Tetragonal SnPb5SiC from first principles

This crystal was built from SnGe5Si2 (I-4; itself made from Ge by substitution) by replacing Ge by Pb, then replacing 50% of the Si by C in an ordered pattern.

r2SCAN: meta-GGA DFT, gave the structure
HSE06: hybrid DFT, relaxed for itself
PBEsol: plane-wave DFT, relaxed for itself
PET-OMat-S: machine-learned potential, relaxed for itself

Computing times, on virtual CPUs of a shared Intel Xeon server
Method | k-points | One run
r2SCAN | 8×8×8 | 5.1 min on 2 CPUs
PBEsol | 8×8×8 | 3.3 min on 2 CPUs
r2SCAN+SOC | 8×8×8 | 6.7 min on 4 CPUs
HSE06 | 7×7×7 | 2.3 min on 12 CPUs
HSE12s | 7×7×7 | 3 min on 12 CPUs
PET-OMat-S | n/a | under 1 s on 1 CPU
One run is the wall time to compute the 8-atom cell from scratch, at fixed geometry with those k-points, plus any analysis of its bands, orbitals and charges, which differs between methods.

The formation energy's elemental references include diamond-cubic C. HSE06 tends to make a metal's bands too wide and its moments too large, so a GGA is often nearer to measurement. The density of states is a broadened average over interpolated bands, and can be 20% or more from the value at the Fermi level itself.

The crystal is tetragonal (I-4). Its primitive cell in extended XYZ format, in Å:
8
Lattice="-3.185 3.185 6.1523 3.185 -3.185 6.1523 3.185 3.185 -6.1523" pbc="T T T"
C 0 0 0
Si 0 3.185 3.076
Pb 1.969 -1.749 7.553
Pb 1.216 4.934 1.4
Pb 1.436 1.216 -1.4
Pb 3.185 0 3.076
Pb 1.749 1.969 4.752
Sn 0 0 6.152

Formation energy (eV/atom): r2SCAN gives 0.595, HSE06 gives 0.677, PBEsol gives 0.672, PET-OMat-S gives 0.649
Volume per atom (Å³): r2SCAN gives 31.20, HSE06 gives 30.78, PBEsol gives 30.68, PET-OMat-S gives 32.38
Bulk modulus (GPa): PBEsol gives 44, PET-OMat-S gives 39
Density of states within 0.4 eV of E_F (states/eV per atom): r2SCAN gives 0.24, HSE06 gives 0.18, PBEsol gives 0.28

It has no band gap in r2SCAN. It has none in HSE06 or HSE12s either.

At 0 K, r2SCAN finds no imaginary vibration at the zone centre. In r2SCAN it is unstable against its elements.